Monoclinic Sr2RuSnO6 from first principles

The starting structure is that of SrRuO3 (Imma), with 1/2 of the Ru replaced by Sn in one ordered arrangement.

Method
Structure relaxed by PBE in the program VASP. Relaxed separately: the machine-learned potential SevenNet-l3i5.

Computing times, on virtual CPUs of a shared server
Method | k-points | One run
PBE (VASP) | 7×7×7 | 3.1 min on 6 CPUs
SevenNet-l3i5 | n/a | under 1 s on 1 CPU
One run is the wall time to compute the 10-atom cell from scratch, at fixed geometry with those k-points, plus any analysis of its bands, orbitals and charges, which differs between methods.

The density of states is a broadened average over interpolated bands, and can be 20% or more from the value at the Fermi level itself. PBE often misses the gap of magnetic compounds like this one. Bulk Sr2RuSnO6 was computed with parallel spins. At its relaxed geometry under PBE, one antiparallel start ends within 15 meV per magnetic atom, so the true order is left open. The k-mesh alone can make changes of about 3% in the density of states, so its trend here is hardly resolved.

Properties
Formation energy (eV/atom): PBE gives −1.965, SevenNet-l3i5 gives −1.955
Spin moment per atom (μB): PBE gives 0.20
Volume per atom (Å³): PBE gives 13.19, SevenNet-l3i5 gives 13.27
Bulk modulus (GPa): SevenNet-l3i5 gives 156
Density of states at E_F (states/eV per atom): PBE gives 0.50

It has no band gap in PBE, and the states at the Fermi level are mainly Ru d.

Stability
At 0 K, SevenNet-l3i5 finds it unstable, with imaginary vibration in a supercell of 80 atoms (down to 70i cm⁻¹).

Structure
Monoclinic, C2/m (No. 12), with a = 9.851 Å, b = 5.684 Å, c = 5.771 Å, β = 125.3°
O 8j (0.043, 0.246, 0.299), 4i (0.754, 0, 0.176)
Sr 4i (0.252, 0, 0.260)
Ru 2c (0, 0, 1/2)
Sn 2b (0, 1/2, 0)